Crystal record: Ag2FeO2 (R-3m)

This crystal was modelled from Ag2NiO2 (R-3m) by replacing Ni by Fe.

We optimised the atoms and lattice with plane-wave PBE in VASP, keeping the symmetry. For comparison we relaxed it with the machine-learned potential PET-OMat-S.

Computing times, on virtual CPUs of a shared server
Method | k-points | One run
PBE (VASP) | 14×14×14 | 2.4 min on 6 CPUs
PET-OMat-S | n/a | under 1 s on 1 CPU
One run is the wall time to compute the 5-atom cell from scratch, at fixed geometry with those k-points, plus any analysis of its bands, orbitals and charges, which differs between methods.

A machine-learned potential finds that this structure, once disturbed, distorts and gains at least 42 meV per atom. The density of states is a broadened average over interpolated bands, and can be 20% or more from the value at the Fermi level itself. The spins were started parallel, and another order may lie lower.

Trigonal, R-3m (No. 166, hexagonal axes), with a = 2.861 Å, c = 26.372 Å
O 6c (0, 0, 0.3716)
Fe 3a (0, 0, 0)
Ag 6c (0, 0, 0.2110)

Property | Method and value
Formation energy (eV/atom) | PBE gives −0.637
Spin moment per atom (μB) | PBE gives 0.26
Volume per atom (Å³) | PBE gives 12.46, PET-OMat-S gives 12.33
Density of states at E_F (states/eV per atom) | PBE gives 0.66

It has no band gap in PBE, and the states at the Fermi level are mainly Fe d.

At 0 K, PET-OMat-S finds it unstable, with imaginary vibration at the zone centre (down to 34i cm⁻¹).